Relaxed structures: MnPd4Au

In MnPd4Au, every Pd atom was replaced by Li, Ni or Rh. Each began in the structure of MnPd4Au, and the atoms and the lattice relaxed within its symmetry.

MnNi4Au (P-1), held on the lattice of MnPd4Au, spin-polarized, relaxed in PBEsol:
{"group": "P-1", "cell": {"a": 4.78, "b": 6.175, "c": 6.753, "alpha": 111.82, "beta": 90.66, "gamma": 104.88}, "sites": [["Au", "2i", 0.2508, 0.25, 0.7501], ["Mn", "1a", 0, 0, 0], ["Mn", "1h", 0.5, 0.5, 0.5], ["Ni", "2i", 0.0913, 0.7394, 0.5888], ["Ni", "2i", 0.1544, 0.4958, 0.1748], ["Ni", "2i", 0.3441, 0.006, 0.3225], ["Ni", "2i", 0.4065, 0.7622, 0.9143]]}

MnNi4Au (P-1), held on the lattice of MnPd4Au, spin-polarized, relaxed in r2SCAN (doubtful):
{"group": "P-1", "cell": {"a": 4.832, "b": 6.253, "c": 6.834, "alpha": 111.9, "beta": 90.65, "gamma": 104.89}, "sites": [["Au", "2i", 0.2589, 0.2437, 0.7456], ["Mn", "1a", 0, 0, 0], ["Mn", "1h", 0.5, 0.5, 0.5], ["Ni", "2i", 0.0793, 0.7401, 0.5976], ["Ni", "2i", 0.1455, 0.5113, 0.162], ["Ni", "2i", 0.3403, 0.0069, 0.3133], ["Ni", "2i", 0.3854, 0.7576, 0.9246]]}
